Relaxed structures: TaMoSe4

In a sheet of TaMoSe4, every Se atom was replaced by S or Te. Each began in the structure of TaMoSe4, and the atoms and the in-plane lattice relaxed within its symmetry.

A sheet of TaMoTe4, relaxed in PBE (VASP):
6
Lattice="6.2509 0 0 0 3.6134 0 0 0 16.6488" pbc="T T F"
Te 3.666 1.807 6.432
Te 0.504 0 6.547
Ta 2.69 0 8.324
Mo 5.656 1.807 8.324
Te 0.504 0 10.102
Te 3.666 1.807 10.217

A sheet of TaMoS4, held on the lattice of TaMoSe4, relaxed in PBE (VASP):
6
Lattice="5.9084 0 0 0 3.4061 0 0 0 16.3758" pbc="T T F"
S 0.47 0 6.694
S 3.47 1.703 6.667
Ta 2.484 0 8.188
Mo 5.408 1.703 8.188
S 0.47 0 9.682
S 3.47 1.703 9.709
